LuZr3Al8 (P3m1)

This crystal was built from YZr3Al8 (P3m1) by replacing Y by Lu.

Structure relaxed by r2SCAN in a DFT program. Relaxed separately: the hybrid HSE06 and PBEsol.

Computing times, on virtual CPUs of a shared Intel Xeon server
Method | k-points | One run
r2SCAN | 8×8×4 | 2.5 min on 1 CPU
PBEsol | 8×8×4 | 96 s on 1 CPU
r2SCAN+D3(BJ) | 8×8×4 | 1.8 min on 1 CPU
HSE06 | 8×8×4 | 2.2 min on 8 CPUs
HSE12s+SOC | 8×8×4 | 9.1 min on 16 CPUs
One run is the wall time to compute the 12-atom cell from scratch, at fixed geometry with those k-points, plus any analysis of its bands, orbitals and charges, which differs between methods.

The resistivity is only the part that phonons cause in a perfect, ordered crystal, by the Boltzmann equation with harmonic phonons and no thermal expansion. In tests, half of 74 compounds measured 1.1 to 2 times r2SCAN's value, or 1.2 to 2.1 times PBEsol's, in part from their defects. A quarter measured more, carbides often several times as much, and a few about a third less than was computed. The mean over directions is the inverse of the mean conductivity, and is near a polycrystal's value. HSE06 tends to make a metal's bands too wide and its moments too large, so a GGA is often nearer to measurement.

The crystal is trigonal (P3m1). Its primitive cell in fractional coordinates:
a, b, c = 5.304, 5.304, 8.822 Å; α, β, γ = 90°, 90°, 120°
Al 0.6667 0.3333 0.4353
Al 0.6667 0.3333 0.9345
Al 0.4961 0.5039 0.1881
Al 0.4961 0.9922 0.1881
Al 0.0078 0.5039 0.1881
Al 0.8369 0.1631 0.6821
Al 0.8369 0.6738 0.6821
Al 0.3262 0.1631 0.6821
Lu 0 0 0.0005
Zr 0 0 0.3703
Zr 0.3333 0.6667 0.5005
Zr 0.3333 0.6667 0.8647

Property | Method and value
Formation energy (eV/atom) | r2SCAN gives −0.588, HSE06 gives −0.579, PBEsol gives −0.527
Volume per atom (Å³) | r2SCAN gives 17.91, HSE06 gives 17.96, PBEsol gives 17.66
Resistivity from phonons at 300 K (mean over directions), in μΩ cm | r2SCAN gives 31.5, PBEsol gives 33.8
Bulk modulus (GPa) | PBEsol gives 111

It has no band gap in r2SCAN, and the states at the Fermi level are mainly Zr d. It has none in HSE06 or HSE12s+SOC either.

At 0 K, r2SCAN finds no imaginary vibration in a supercell of 96 atoms.